Computed properties of Pb2SnHgTe4 (R-3m)

The starting structure is that of PbTe (Fm-3m), with 1/4 of the Pb replaced by Hg and 1/4 of the Pb replaced by Sn in one ordered arrangement.

r2SCAN: meta-GGA DFT (VASP), gave the structure
PBEsol: plane-wave DFT (VASP), relaxed for itself
SevenNet-0: machine-learned potential, relaxed for itself

Computing times, on virtual CPUs of a shared Intel Xeon server
Method | k-points | One run
r2SCAN (VASP) | 9×9×9 | 4.6 min on 12 CPUs
PBEsol (VASP) | 9×9×9 | 4.3 min on 2 CPUs
SCAN (VASP) | 9×9×9 | 23 min on 2 CPUs
OFR2 (VASP) | 9×9×9 | 2.8 min on 6 CPUs
HSE06 (VASP) | 8×8×8 | 82 min on 16 CPUs
SevenNet-0 | n/a | under 1 s on 1 CPU
One run is the wall time to compute the 8-atom cell from scratch, at fixed geometry with those k-points, plus any analysis of its bands, orbitals and charges, which differs between methods. HSE06 (VASP) takes its exact exchange from every second k-point along each axis.

A machine-learned potential finds that this structure, once disturbed, distorts and gains at least 29 meV per atom.

Method | Formation energy (eV/atom) | Volume per atom (Å³)
r2SCAN | −0.309 | 32.56
PBEsol | −0.249 | 31.21
SevenNet-0 | −0.303 | 33.12

It has no band gap in r2SCAN.

At 0 K, SevenNet-0 finds it unstable against strain.

The crystal is trigonal, R-3m (No. 166, hexagonal axes), with a = 4.530 Å, c = 43.973 Å. Its sites are Sn 3b (0, 0, 1/2); Te 6c (0, 0, 0.1257), 6c (0, 0, 0.3716); Hg 3a (0, 0, 0); Pb 6c (0, 0, 0.2519). Sn has 6 Te at 3.18 Å; Hg has 6 Te at 3.11 Å.